Relaxed structures: CdIn2SiAs4

In CdIn2SiAs4, a fraction x of the In atoms was replaced by Ga. Every composition used one cell of 8 atoms with 2 of these sites, and the atoms and the lattice relaxed.

CdIn2SiAs4 (I-42m), relaxed in PBEsol (VASP):
{"group": "I-42m", "cell": {"a": 5.986, "c": 11.582}, "sites": [["As", "8i", 0.2307, 0.2307, 0.6162], ["Cd", "2a", 0, 0, 0], ["In", "4d", 0, 0.5, 0.25], ["Si", "2b", 0, 0, 0.5]]}

CdIn2SiAs4 (I-42m), relaxed in vdW-DF3-opt2 (Quantum ESPRESSO):
{"group": "I-42m", "cell": {"a": 6.041, "c": 11.664}, "sites": [["As", "8i", 0.2303, 0.2303, 0.6163], ["Cd", "2a", 0, 0, 0], ["In", "4d", 0, 0.5, 0.25], ["Si", "2b", 0, 0, 0.5]]}

CdIn2SiAs4 (I-42m), relaxed in WC (GPAW):
{"group": "I-42m", "cell": {"a": 5.979, "c": 11.577}, "sites": [["As", "8i", 0.2312, 0.2312, 0.6162], ["Cd", "2a", 0, 0, 0], ["In", "4d", 0, 0.5, 0.25], ["Si", "2b", 0, 0, 0.5]]}

CdIn2SiAs4 (I-42m), relaxed in PBEsol0 (VASP):
{"group": "I-42m", "cell": {"a": 5.94, "c": 11.471}, "sites": [["As", "8i", 0.2296, 0.2296, 0.6167], ["Cd", "2a", 0, 0, 0], ["In", "4d", 0, 0.5, 0.25], ["Si", "2b", 0, 0, 0.5]]}

CdIn2SiAs4 (I-42m), relaxed in vdW-DF-cx (SIESTA):
{"group": "I-42m", "cell": {"a": 6.046, "c": 11.676}, "sites": [["As", "8i", 0.2313, 0.2313, 0.6162], ["Cd", "2a", 0, 0, 0], ["In", "4d", 0, 0.5, 0.25], ["Si", "2b", 0, 0, 0.5]]}

CdInGaSiAs4 (I-4), relaxed in PBEsol (VASP):
{"group": "I-4", "cell": {"a": 5.884, "c": 11.335}, "sites": [["As", "8g", 0.2189, 0.2442, 0.6214], ["Cd", "2a", 0, 0, 0], ["Ga", "2d", 0, 0.5, 0.75], ["In", "2c", 0, 0.5, 0.25], ["Si", "2b", 0, 0, 0.5]]}

CdInGaSiAs4 (I-4), relaxed in r2SCAN (VASP):
{"group": "I-4", "cell": {"a": 5.908, "c": 11.33}, "sites": [["As", "8g", 0.217, 0.2426, 0.6216], ["Cd", "2a", 0, 0, 0], ["Ga", "2d", 0, 0.5, 0.75], ["In", "2c", 0, 0.5, 0.25], ["Si", "2b", 0, 0, 0.5]]}

CdInGaSiAs4 (I-4), relaxed in vdW-DF3-opt2 (Quantum ESPRESSO):
{"group": "I-4", "cell": {"a": 5.937, "c": 11.412}, "sites": [["As", "8g", 0.2187, 0.2438, 0.6214], ["Cd", "2a", 0, 0, 0], ["Ga", "2d", 0, 0.5, 0.75], ["In", "2c", 0, 0.5, 0.25], ["Si", "2b", 0, 0, 0.5]]}

CdInGaSiAs4 (I-4), relaxed in WC (GPAW):
{"group": "I-4", "cell": {"a": 5.885, "c": 11.353}, "sites": [["As", "8g", 0.2203, 0.2436, 0.621], ["Cd", "2a", 0, 0, 0], ["Ga", "2d", 0, 0.5, 0.75], ["In", "2c", 0, 0.5, 0.25], ["Si", "2b", 0, 0, 0.5]]}

CdInGaSiAs4 (I-4), relaxed in PBEsol0 (VASP):
{"group": "I-4", "cell": {"a": 5.84, "c": 11.231}, "sites": [["As", "8g", 0.2181, 0.2428, 0.6218], ["Cd", "2a", 0, 0, 0], ["Ga", "2d", 0, 0.5, 0.75], ["In", "2c", 0, 0.5, 0.25], ["Si", "2b", 0, 0, 0.5]]}

CdInGaSiAs4 (I-4), relaxed in vdW-DF-cx (SIESTA):
{"group": "I-4", "cell": {"a": 5.949, "c": 11.436}, "sites": [["As", "8g", 0.22, 0.2442, 0.6212], ["Cd", "2a", 0, 0, 0], ["Ga", "2d", 0, 0.5, 0.75], ["In", "2c", 0, 0.5, 0.25], ["Si", "2b", 0, 0, 0.5]]}

CdGa2SiAs4 (I-42m), relaxed in HSE06 (VASP):
{"group": "I-42m", "cell": {"a": 5.783, "c": 11.19}, "sites": [["As", "8i", 0.2307, 0.2307, 0.6265], ["Cd", "2a", 0, 0, 0], ["Ga", "4d", 0, 0.5, 0.25], ["Si", "2b", 0, 0, 0.5]]}

CdGa2SiAs4 (I-42m), relaxed in PBEsol (VASP):
{"group": "I-42m", "cell": {"a": 5.765, "c": 11.192}, "sites": [["As", "8i", 0.2326, 0.2326, 0.6265], ["Cd", "2a", 0, 0, 0], ["Ga", "4d", 0, 0.5, 0.25], ["Si", "2b", 0, 0, 0.5]]}

CdGa2SiAs4 (I-42m), relaxed in vdW-DF3-opt2 (Quantum ESPRESSO):
{"group": "I-42m", "cell": {"a": 5.814, "c": 11.27}, "sites": [["As", "8i", 0.2324, 0.2324, 0.6264], ["Cd", "2a", 0, 0, 0], ["Ga", "4d", 0, 0.5, 0.25], ["Si", "2b", 0, 0, 0.5]]}

CdGa2SiAs4 (I-42m), relaxed in WC (GPAW):
{"group": "I-42m", "cell": {"a": 5.777, "c": 11.214}, "sites": [["As", "8i", 0.2329, 0.2329, 0.6257], ["Cd", "2a", 0, 0, 0], ["Ga", "4d", 0, 0.5, 0.25], ["Si", "2b", 0, 0, 0.5]]}

CdGa2SiAs4 (I-42m), relaxed in PBEsol0 (VASP):
{"group": "I-42m", "cell": {"a": 5.722, "c": 11.093}, "sites": [["As", "8i", 0.2315, 0.2315, 0.6267], ["Cd", "2a", 0, 0, 0], ["Ga", "4d", 0, 0.5, 0.25], ["Si", "2b", 0, 0, 0.5]]}

CdGa2SiAs4 (I-42m), relaxed in vdW-DF-cx (SIESTA):
{"group": "I-42m", "cell": {"a": 5.834, "c": 11.302}, "sites": [["As", "8i", 0.2331, 0.2331, 0.6261], ["Cd", "2a", 0, 0, 0], ["Ga", "4d", 0, 0.5, 0.25], ["Si", "2b", 0, 0, 0.5]]}
